Relaxed structures: IrAgSi2

Films of IrAgSi2 with (100) faces were cut to different thicknesses. Each has the bulk's composition, and bare surfaces. Indices refer to the conventional cell of the ordered crystal (Pmn21). The in-plane lattice was held at the bulk's, and all atoms relaxed.

The (100) surface of IrAgSi2 (Pmn21), 3.6 Å film, relaxed in PBEsol:
8
Lattice="5.5845 0 0 0 6.0677 0 0 0 14.7871" pbc="T T F"
Ag 1.403 4.614 6.136
Si 5.036 0.506 6.503
Si 3.27 2.503 6.483
Ir 4.2 4.512 7.328
Ir 1.385 1.479 7.46
Si 0.549 3.54 8.285
Si 2.315 5.537 8.304
Ag 4.182 1.58 8.651

The (100) surface of IrAgSi2 (Pmn21), 5.4 Å film, relaxed in PBEsol:
12
Lattice="5.5845 0 0 0 6.0677 0 0 0 16.5741" pbc="T T F"
Ag 1.481 4.939 6.344
Si 5.169 0.285 6.731
Si 2.391 2.692 6.666
Ir 4.224 4.221 6.838
Ir 1.38 1.146 8.287
Ag 4.156 1.87 8.287
Si 0.414 3.52 8.287
Si 3.066 5.596 8.287
Ir 4.224 4.221 9.736
Si 5.169 0.285 9.843
Si 2.391 2.692 9.908
Ag 1.481 4.939 10.231

The (100) surface of IrAgSi2 (Pmn21), 7.1 Å film, relaxed in PBEsol:
16
Lattice="5.5845 0 0 0 6.0677 0 0 0 18.3612" pbc="T T F"
Ag 1.948 4.925 6.327
Si 5.438 0.548 6.636
Si 0.729 2.796 6.557
Ir 4.705 4.44 6.924
Si 3.769 2.327 6.962
Ir 1.957 1.225 7.849
Si 3.269 5.411 8.515
Ag 5.344 2.599 9.111
Ag 0.24 5.633 9.25
Si 2.315 2.377 9.847
Ir 3.627 4.259 10.512
Ir 0.88 1.406 11.438
Si 1.816 5.361 11.399
Si 0.146 3.582 11.725
Si 4.856 5.83 11.804
Ag 3.636 1.891 12.034
